Relaxed structures: In4AlN5

In In4AlN5, every In atom was replaced by Ga or Sb. Each began in the structure of In4AlN5, and the atoms and the lattice relaxed within its symmetry.

In4AlN5 (R3m), relaxed in r2SCAN+D3(BJ):
{"group": "R3m", "cell": {"a": 3.431, "c": 42.405}, "sites": [["Al", "3a", 0, 0, 0.049], ["In", "3a", 0, 0, 0.2511], ["In", "3a", 0, 0, 0.4461], ["In", "3a", 0, 0, 0.6535], ["In", "3a", 0, 0, 0.8487], ["N", "3a", 0, 0, 0.0053], ["N", "3a", 0, 0, 0.2005], ["N", "3a", 0, 0, 0.3946], ["N", "3a", 0, 0, 0.603], ["N", "3a", 0, 0, 0.7981]]}

In4AlN5 (R3m), relaxed in PBEsol0:
{"group": "R3m", "cell": {"a": 3.41, "c": 42.043}, "sites": [["Al", "3a", 0, 0, 0.049], ["In", "3a", 0, 0, 0.2511], ["In", "3a", 0, 0, 0.4463], ["In", "3a", 0, 0, 0.6534], ["In", "3a", 0, 0, 0.8488], ["N", "3a", 0, 0, 0.005], ["N", "3a", 0, 0, 0.2005], ["N", "3a", 0, 0, 0.3949], ["N", "3a", 0, 0, 0.6028], ["N", "3a", 0, 0, 0.7982]]}

Ga4AlN5 (R3m), relaxed in r2SCAN+D3(BJ):
{"group": "R3m", "cell": {"a": 3.153, "c": 38.625}, "sites": [["Al", "3a", 0, 0, 0.95], ["Ga", "3a", 0, 0, 0.1502], ["Ga", "3a", 0, 0, 0.3492], ["Ga", "3a", 0, 0, 0.5509], ["Ga", "3a", 0, 0, 0.7497], ["N", "3a", 0, 0, 0.2005], ["N", "3a", 0, 0, 0.3994], ["N", "3a", 0, 0, 0.6015], ["N", "3a", 0, 0, 0.8], ["N", "3a", 0, 0, 0.9986]]}

Ga4AlN5 (R3m), relaxed in PBEsol0:
{"group": "R3m", "cell": {"a": 3.141, "c": 38.46}, "sites": [["Al", "3a", 0, 0, 0.05], ["Ga", "3a", 0, 0, 0.2503], ["Ga", "3a", 0, 0, 0.4492], ["Ga", "3a", 0, 0, 0.6507], ["Ga", "3a", 0, 0, 0.8498], ["N", "3a", 0, 0, 0.0012], ["N", "3a", 0, 0, 0.2], ["N", "3a", 0, 0, 0.3987], ["N", "3a", 0, 0, 0.6005], ["N", "3a", 0, 0, 0.7996]]}

Ga4AlN5 (R3m), relaxed in HSE06:
{"group": "R3m", "cell": {"a": 3.162, "c": 38.728}, "sites": [["Al", "3a", 0, 0, 0.95], ["Ga", "3a", 0, 0, 0.1502], ["Ga", "3a", 0, 0, 0.3492], ["Ga", "3a", 0, 0, 0.5509], ["Ga", "3a", 0, 0, 0.7497], ["N", "3a", 0, 0, 0.2005], ["N", "3a", 0, 0, 0.3994], ["N", "3a", 0, 0, 0.6015], ["N", "3a", 0, 0, 0.8], ["N", "3a", 0, 0, 0.9987]]}

Sb4AlN5 (R3m), unstable to distortion according to a learned potential, relaxed in PBEsol:
{"group": "R3m", "cell": {"a": 3.217, "c": 60.163}, "sites": [["Al", "3a", 0, 0, 0.0464], ["N", "3a", 0, 0, 0.0123], ["N", "3a", 0, 0, 0.1998], ["N", "3a", 0, 0, 0.3836], ["N", "3a", 0, 0, 0.6063], ["N", "3a", 0, 0, 0.7935], ["Sb", "3a", 0, 0, 0.2556], ["Sb", "3a", 0, 0, 0.4427], ["Sb", "3a", 0, 0, 0.6608], ["Sb", "3a", 0, 0, 0.8491]]}

Sb4AlN5 (R3m), unstable to distortion according to a learned potential, relaxed in r2SCAN+D3(BJ):
{"group": "R3m", "cell": {"a": 3.21, "c": 61.032}, "sites": [["Al", "3a", 0, 0, 0.0462], ["N", "3a", 0, 0, 0.0122], ["N", "3a", 0, 0, 0.1996], ["N", "3a", 0, 0, 0.383], ["N", "3a", 0, 0, 0.6062], ["N", "3a", 0, 0, 0.793], ["Sb", "3a", 0, 0, 0.2561], ["Sb", "3a", 0, 0, 0.4429], ["Sb", "3a", 0, 0, 0.6614], ["Sb", "3a", 0, 0, 0.8495]]}

Sb4AlN5 (R3m), unstable to distortion according to a learned potential, relaxed in HSE06:
{"group": "R3m", "cell": {"a": 3.21, "c": 66.35}, "sites": [["Al", "3a", 0, 0, 0.9552], ["N", "3a", 0, 0, 0.2085], ["N", "3a", 0, 0, 0.3938], ["N", "3a", 0, 0, 0.6194], ["N", "3a", 0, 0, 0.8007], ["N", "3a", 0, 0, 0.9877], ["Sb", "3a", 0, 0, 0.1491], ["Sb", "3a", 0, 0, 0.3365], ["Sb", "3a", 0, 0, 0.5569], ["Sb", "3a", 0, 0, 0.7422]]}

Sb4AlN5 (R3m), held on the lattice of In4AlN5, relaxed in r2SCAN:
{"group": "R3m", "cell": {"a": 3.442, "c": 42.517}, "sites": [["Al", "3a", 0, 0, 0.9382], ["N", "3a", 0, 0, 0.2222], ["N", "3a", 0, 0, 0.3971], ["N", "3a", 0, 0, 0.5971], ["N", "3a", 0, 0, 0.833], ["N", "3a", 0, 0, 0.9823], ["Sb", "3a", 0, 0, 0.1451], ["Sb", "3a", 0, 0, 0.3377], ["Sb", "3a", 0, 0, 0.5456], ["Sb", "3a", 0, 0, 0.7517]]}

Sb4AlN5 (R3m), held on the lattice of In4AlN5, relaxed in PBEsol:
{"group": "R3m", "cell": {"a": 3.437, "c": 42.41}, "sites": [["Al", "3a", 0, 0, 0.938], ["N", "3a", 0, 0, 0.2233], ["N", "3a", 0, 0, 0.3955], ["N", "3a", 0, 0, 0.5975], ["N", "3a", 0, 0, 0.8335], ["N", "3a", 0, 0, 0.9828], ["Sb", "3a", 0, 0, 0.1447], ["Sb", "3a", 0, 0, 0.3382], ["Sb", "3a", 0, 0, 0.545], ["Sb", "3a", 0, 0, 0.7514]]}

Sb4AlN5 (R3m), held on the lattice of In4AlN5, relaxed in r2SCAN+D3(BJ):
{"group": "R3m", "cell": {"a": 3.431, "c": 42.404}, "sites": [["Al", "3a", 0, 0, 0.9381], ["N", "3a", 0, 0, 0.2221], ["N", "3a", 0, 0, 0.3972], ["N", "3a", 0, 0, 0.597], ["N", "3a", 0, 0, 0.8332], ["N", "3a", 0, 0, 0.9823], ["Sb", "3a", 0, 0, 0.145], ["Sb", "3a", 0, 0, 0.3378], ["Sb", "3a", 0, 0, 0.5454], ["Sb", "3a", 0, 0, 0.7519]]}

Sb4AlN5 (R3m), held on the lattice of In4AlN5, relaxed in HSE06:
{"group": "R3m", "cell": {"a": 3.436, "c": 42.349}, "sites": [["Al", "3a", 0, 0, 0.9377], ["N", "3a", 0, 0, 0.2214], ["N", "3a", 0, 0, 0.3981], ["N", "3a", 0, 0, 0.5965], ["N", "3a", 0, 0, 0.8334], ["N", "3a", 0, 0, 0.9821], ["Sb", "3a", 0, 0, 0.1461], ["Sb", "3a", 0, 0, 0.3374], ["Sb", "3a", 0, 0, 0.5454], ["Sb", "3a", 0, 0, 0.7521]]}
